Crystal record: MgSc2Hf (R-3m)

The starting structure is a calculated one from the Alexandria database (agm001961806).

How was it computed?
The geometry is from r2SCAN (our DFT code, 500 eV cutoff) under symmetry constraints. Single-point runs followed with the hybrid HSE06 (our DFT code). Values from PBEsol (our DFT code) and the machine-learned potential SevenNet-0 follow a separate relaxation.

Computing times, on virtual CPUs of a shared AMD EPYC server
Method | k-points | One run
r2SCAN (our DFT code) | 14×14×14 | 1.7 min on 1 CPU
r2SCAN (VASP) | 14×14×14 | not given
PBEsol (our DFT code) | 14×14×14 | 59 s on 1 CPU
TM (VASP) | 14×14×14 | not given
r2SCAN+SOC (our DFT code) | 14×14×14 | 65 s on 4 CPUs
HSE06 (our DFT code) | 13×13×13 | 40 s on 16 CPUs
HSE12 (our DFT code) | 13×13×13 | 41 s on 16 CPUs
SevenNet-0 | n/a | under 1 s on 1 CPU
One run is the wall time to compute the 4-atom cell from scratch, at fixed geometry with those k-points, plus any analysis of its bands, orbitals and charges, which differs between methods.

The Fermi velocity is from interpolated bands, which at times puts it 10 to 20% too low. HSE06 tends to make a metal's bands too wide and its moments too large, so a GGA is often nearer to measurement. The density of states is a broadened average over interpolated bands, and can be 20% or more from the value at the Fermi level itself.

Where are the atoms?
The crystal is trigonal (R-3m). Its primitive cell in POSCAR format:
MgSc2Hf
1.0
-3.2302 0 0
1.6151 -2.7974 0
1.6151 0.9325 10.493
Mg Sc Hf
1 2 1
Direct
0 0 0
0.4944 0.2472 0.7417
0.5056 0.7528 0.2583
0 0.5 0.5

What is known of its stability?
At 0 K, PBEsol finds no imaginary vibration at the zone centre.

What does the calculation predict?
Property | r2SCAN | HSE06 | PBEsol | SevenNet-0
Formation energy (eV/atom) | 0.013 | n/a | 0.006 | 0.027
Volume per atom (Å³) | 23.70 | n/a | 22.72 | 23.95
Bulk modulus (GPa) | n/a | n/a | 59 | 54
Density of states at E_F (states/eV per atom) | 1.21 | 0.89 | 1.34 | n/a
Shear modulus (GPa) | n/a | n/a | 29 | 14
Debye temperature from elasticity (K) | n/a | n/a | 273 | 192
Highest phonon at Γ (cm⁻¹) | n/a | n/a | 230 | 167
Mean Fermi velocity (10⁵ m/s) | 2.0 | 2.4 | 1.9 | n/a

It has no band gap in r2SCAN, and the states at the Fermi level are mainly Sc d and Hf d. It has none in HSE06 or HSE12 either.